Relaxed structures: SnGeSi4

Films of SnGeSi4 with (100) faces were cut to different thicknesses. Hydrogen caps every broken bond. Indices refer to the conventional cell of the ordered crystal (Imm2). On the tetragonal axes of the simpler crystal in which Si and Ge aren't told apart, (100) is of the type {100}. The in-plane lattice was held at the bulk's, and all atoms relaxed.

The (100) surface of SnGeSi4 (Imm2), 4.0 Å film, hydrogen-capped, relaxed in PBE (VASP):
24
Lattice="17.1561 0 0 0 4.0346 0 0 0 17.7522" pbc="T T F"
H 6.734 2.017 6.346
H 3.35 0 6.55
H 0.872 2.017 6.641
H 14.97 0 6.69
H 9.173 0 6.776
H 12.271 2.017 6.789
Si 4.2 0 7.787
Sn 5.759 2.017 7.774
Si 15.877 0 7.888
Si 0.005 2.017 7.869
Si 10.017 0 8.019
Ge 11.354 2.017 8.039
Ge 2.776 0 9.713
Si 1.439 2.017 9.734
Si 8.583 0 9.883
Si 7.299 2.017 9.864
Sn 14.337 0 9.978
Si 12.778 2.017 9.965
H 3.693 0 10.963
H 0.595 2.017 10.976
H 9.45 0 11.112
H 6.392 2.017 11.062
H 11.928 2.017 11.202
H 15.313 0 11.407

The (100) surface of SnGeSi4 (Imm2), 6.0 Å film, hydrogen-capped, relaxed in PBE (VASP):
30
Lattice="17.1561 0 0 0 4.0346 0 0 0 19.7665" pbc="T T F"
H 6.615 2.017 6.35
H 15.13 0 6.564
H 3.263 0 6.702
H 12.225 2.017 6.674
H 9.11 0 6.751
H 1.032 2.017 6.761
Si 15.945 0 7.828
Sn 5.711 2.017 7.827
Si 4.148 0 7.915
Si 0.073 2.017 7.92
Ge 11.337 2.017 7.946
Si 9.993 0 7.967
Ge 2.764 0 9.883
Si 8.618 0 9.883
Sn 14.344 0 9.883
Si 1.384 2.017 9.883
Si 7.31 2.017 9.883
Si 12.761 2.017 9.883
Si 9.993 0 11.799
Si 0.073 2.017 11.847
Ge 11.337 2.017 11.82
Si 4.148 0 11.851
Si 15.945 0 11.939
Sn 5.711 2.017 11.94
H 9.11 0 13.015
H 1.032 2.017 13.006
H 3.263 0 13.064
H 12.225 2.017 13.093
H 15.13 0 13.202
H 6.615 2.017 13.417

The (100) surface of SnGeSi4 (Imm2), 8.1 Å film, hydrogen-capped, relaxed in PBE (VASP):
36
Lattice="17.1561 0 0 0 4.0346 0 0 0 21.7808" pbc="T T F"
H 6.532 2.017 6.301
H 15.237 0 6.524
H 12.21 2.017 6.654
H 3.199 0 6.757
H 9.087 0 6.751
H 1.113 2.017 6.836
Si 15.999 0 7.82
Sn 5.675 2.017 7.807
Si 4.115 0 7.948
Ge 11.321 2.017 7.927
Si 9.982 0 7.959
Si 0.121 2.017 7.968
Sn 14.342 0 9.83
Si 7.3 2.017 9.841
Si 8.608 0 9.877
Si 12.755 2.017 9.858
Ge 2.777 0 9.955
Si 1.391 2.017 9.965
Si 9.969 0 11.815
Ge 11.355 2.017 11.826
Si 4.177 0 11.923
Si 15.878 0 11.94
Si 0.03 2.017 11.904
Sn 5.764 2.017 11.951
Si 8.699 0 13.813
Si 1.404 2.017 13.821
Si 12.693 2.017 13.833
Ge 2.743 0 13.854
Sn 14.253 0 13.974
Si 7.421 2.017 13.961
H 9.691 0 14.945
H 0.509 2.017 15.03
H 11.777 2.017 15.024
H 3.632 0 15.126
H 6.659 2.017 15.257
H 15.11 0 15.48
